Relaxed structures: CdZn3Se4

In CdZn3Se4, every Se atom was replaced by S or Te. Each began in the structure of CdZn3Se4, and the atoms and the lattice relaxed within its symmetry.

CdZn3S4 (Pm), held on the lattice of CdZn3Se4, relaxed in PBEsol (GPAW):
{"group": "Pm", "cell": {"a": 6.658, "b": 4.043, "c": 7.04, "beta": 90.06}, "sites": [["Cd", "1a", 0.4954, 0, 0.6654], ["S", "1a", 0.1015, 0, 0.6657], ["S", "1a", 0.6281, 0, 0.3178], ["S", "1b", 0.1271, 0.5, 0.1672], ["S", "1b", 0.6334, 0.5, 0.8511], ["Zn", "1a", 0.9972, 0, 0.3283], ["Zn", "1b", 0.4999, 0.5, 0.1661], ["Zn", "1b", 0.9961, 0.5, 0.8385]]}
